Relaxed structures from a DFT study of I on Se's site in WSe2 (P63/mmc)

They can include metastable forms and reference structures, such as a clean host or a free molecule. Learned potentials proposed many of the starting structures, and made any amorphous part.

A periodic cell (ISe75W38, charge +1), relaxed in r2SCAN+rVV10:
114
Lattice="-11.5501 -8.5737 0 -13.2001 5.7158 0 -6.6001 0 -13.1509" pbc="T T T"
Se -16.499 -7.622 -11.534
Se -24.751 -4.764 -11.532
Se -21.454 -4.762 -11.536
Se -18.151 -4.762 -11.534
Se -14.847 -4.761 -11.536
Se -26.398 -1.906 -11.534
Se -23.101 -1.905 -11.531
Se -19.802 -1.903 -11.533
Se -16.5 -1.903 -11.533
Se -13.2 -1.905 -11.532
Se -9.903 -1.908 -11.534
Se -24.75 0.952 -11.531
Se -21.451 0.952 -11.531
Se -18.151 0.952 -11.531
Se -14.85 0.953 -11.532
Se -11.554 0.953 -11.535
Se -8.252 0.951 -11.534
Se -19.801 3.807 -11.536
Se -16.499 3.808 -11.534
W -18.151 -6.669 -9.873
W -14.846 -6.666 -9.873
W -26.401 -3.811 -9.869
W -23.102 -3.81 -9.869
W -19.806 -3.808 -9.873
W -16.496 -3.808 -9.873
W -13.2 -3.811 -9.868
W -24.75 -0.953 -9.868
W -21.451 -0.952 -9.868
W -18.151 -0.953 -9.869
W -14.85 -0.952 -9.869
W -11.551 -0.952 -9.869
W -8.251 -0.959 -9.874
W -23.101 1.904 -9.868
W -19.801 1.904 -9.868
W -16.5 1.904 -9.869
W -13.202 1.905 -9.868
W -9.906 1.907 -9.874
W -18.151 4.757 -9.873
Se -16.492 -7.626 -8.219
Se -21.452 -4.763 -8.207
Se -18.151 -4.753 -8.218
Se -14.849 -4.763 -8.206
Se -11.55 -4.763 -8.204
Se -26.4 -1.905 -8.206
Se -23.101 -1.906 -8.204
Se -19.802 -1.905 -8.206
Se -16.499 -1.905 -8.206
Se -13.2 -1.905 -8.205
Se -9.901 -1.906 -8.206
Se -8.26 0.947 -8.219
Se -21.451 0.952 -8.204
Se -18.15 0.952 -8.205
Se -14.85 0.953 -8.204
Se -11.552 0.953 -8.207
Se -19.801 3.809 -8.207
Se -16.5 3.809 -8.207
Se -13.201 3.811 -8.205
I -18.151 -6.67 -5.195
Se -14.807 -6.669 -4.949
Se -11.541 -6.671 -4.936
Se -23.102 -3.809 -4.936
Se -19.823 -3.772 -4.949
Se -16.48 -3.773 -4.949
Se -13.2 -3.811 -4.936
Se -9.909 -3.818 -4.936
Se -11.562 -0.959 -4.937
Se -8.274 -0.991 -4.949
Se -4.929 -0.991 -4.949
Se -21.455 -0.942 -4.936
Se -18.151 -0.941 -4.938
Se -14.848 -0.946 -4.935
Se -19.803 1.904 -4.936
Se -16.496 1.898 -4.935
Se -13.209 1.904 -4.935
Se -9.945 1.905 -4.949
Se -14.841 4.757 -4.937
W -13.189 -7.626 -3.272
W -21.445 -4.766 -3.28
W -14.856 -4.767 -3.279
W -11.553 -4.768 -3.269
W -8.255 -4.759 -3.269
W -18.151 -4.714 -3.295
W -23.096 -1.904 -3.269
W -19.803 -1.892 -3.273
W -16.5 -1.893 -3.272
W -13.206 -1.907 -3.27
W -9.912 -1.913 -3.272
W -6.602 -1.899 -3.28
W -11.562 0.948 -3.272
W -8.293 0.928 -3.295
W -4.908 0.927 -3.295
W -18.15 0.957 -3.27
W -14.851 0.952 -3.267
W -16.491 3.803 -3.272
W -13.198 3.807 -3.27
Se -6.601 1.905 -1.686
Se -14.85 -6.676 -1.615
Se -11.547 -6.672 -1.603
Se -23.093 -3.814 -1.61
Se -19.796 -3.806 -1.615
Se -16.507 -3.807 -1.615
Se -13.209 -3.816 -1.61
Se -9.907 -3.813 -1.603
Se -6.602 -3.802 -1.61
Se -14.852 -0.952 -1.602
Se -11.557 -0.957 -1.605
Se -21.45 -0.947 -1.604
Se -18.152 -0.946 -1.605
Se -8.258 -0.95 -1.615
Se -4.945 -0.95 -1.614
Se -16.501 1.905 -1.602
Se -13.202 1.904 -1.602
Se -9.901 1.899 -1.615
Se -14.845 4.76 -1.605

A periodic cell (ISe75W38, atomic moments summing to 0.8 μB), relaxed in r2SCAN+rVV10:
114
Lattice="-11.5501 -8.5737 0 -13.2001 5.7158 0 -6.6001 0 -13.1509" pbc="T T T"
Se -16.498 -7.622 -11.53
Se -24.75 -4.764 -11.527
Se -21.453 -4.762 -11.531
Se -18.149 -4.761 -11.529
Se -14.847 -4.761 -11.531
Se -26.397 -1.905 -11.527
Se -23.1 -1.904 -11.526
Se -19.801 -1.902 -11.528
Se -16.499 -1.903 -11.527
Se -13.199 -1.905 -11.526
Se -9.902 -1.908 -11.528
Se -24.749 0.953 -11.526
Se -21.45 0.952 -11.526
Se -18.15 0.952 -11.526
Se -14.848 0.953 -11.527
Se -11.554 0.953 -11.53
Se -8.251 0.952 -11.532
Se -19.8 3.807 -11.531
Se -16.497 3.808 -11.528
W -18.151 -6.669 -9.868
W -14.846 -6.665 -9.867
W -26.4 -3.812 -9.863
W -23.101 -3.811 -9.863
W -19.805 -3.808 -9.868
W -16.495 -3.809 -9.867
W -13.199 -3.811 -9.862
W -24.749 -0.952 -9.862
W -21.45 -0.952 -9.861
W -18.15 -0.953 -9.862
W -14.849 -0.952 -9.862
W -11.55 -0.952 -9.863
W -8.251 -0.957 -9.869
W -23.1 1.904 -9.862
W -19.8 1.904 -9.862
W -16.499 1.903 -9.863
W -13.2 1.906 -9.862
W -9.904 1.906 -9.869
W -18.149 4.758 -9.869
Se -16.492 -7.626 -8.213
Se -21.45 -4.764 -8.201
Se -18.15 -4.755 -8.212
Se -14.849 -4.763 -8.199
Se -11.549 -4.763 -8.197
Se -26.399 -1.905 -8.2
Se -23.1 -1.906 -8.198
Se -19.801 -1.906 -8.199
Se -16.499 -1.905 -8.2
Se -13.199 -1.904 -8.198
Se -9.9 -1.905 -8.2
Se -8.258 0.948 -8.213
Se -21.45 0.953 -8.197
Se -18.149 0.952 -8.198
Se -14.849 0.953 -8.197
Se -11.55 0.953 -8.199
Se -19.8 3.811 -8.201
Se -16.5 3.809 -8.2
Se -13.2 3.811 -8.198
I -18.142 -6.659 -5.215
Se -14.811 -6.666 -4.942
Se -11.544 -6.669 -4.924
Se -23.099 -3.81 -4.921
Se -19.82 -3.772 -4.936
Se -16.478 -3.774 -4.942
Se -13.201 -3.81 -4.923
Se -9.908 -3.813 -4.924
Se -11.56 -0.956 -4.924
Se -8.275 -0.978 -4.937
Se -4.928 -0.983 -4.936
Se -21.455 -0.941 -4.927
Se -18.152 -0.94 -4.927
Se -14.848 -0.944 -4.924
Se -19.804 1.911 -4.921
Se -16.497 1.901 -4.924
Se -13.206 1.905 -4.922
Se -9.937 1.904 -4.939
Se -14.842 4.76 -4.925
W -13.194 -7.62 -3.26
W -21.44 -4.771 -3.267
W -14.86 -4.768 -3.268
W -11.553 -4.766 -3.258
W -8.256 -4.759 -3.258
W -18.144 -4.704 -3.282
W -23.096 -1.901 -3.258
W -19.805 -1.89 -3.261
W -16.499 -1.895 -3.261
W -13.205 -1.904 -3.258
W -9.908 -1.909 -3.258
W -6.604 -1.887 -3.267
W -8.306 0.927 -3.269
W -4.899 0.933 -3.281
W -18.149 0.958 -3.259
W -14.851 0.955 -3.255
W -11.557 0.952 -3.258
W -16.494 3.806 -3.259
W -13.198 3.81 -3.258
Se -6.602 1.908 -1.677
Se -14.851 -6.672 -1.597
Se -11.548 -6.67 -1.592
Se -23.091 -3.813 -1.601
Se -19.795 -3.804 -1.603
Se -16.506 -3.805 -1.598
Se -13.209 -3.815 -1.599
Se -9.906 -3.811 -1.592
Se -6.602 -3.796 -1.602
Se -14.852 -0.95 -1.591
Se -11.557 -0.955 -1.591
Se -8.26 -0.95 -1.593
Se -21.451 -0.946 -1.591
Se -18.152 -0.946 -1.594
Se -4.944 -0.947 -1.6
Se -16.501 1.907 -1.59
Se -13.202 1.906 -1.591
Se -9.905 1.902 -1.592
Se -14.846 4.763 -1.593
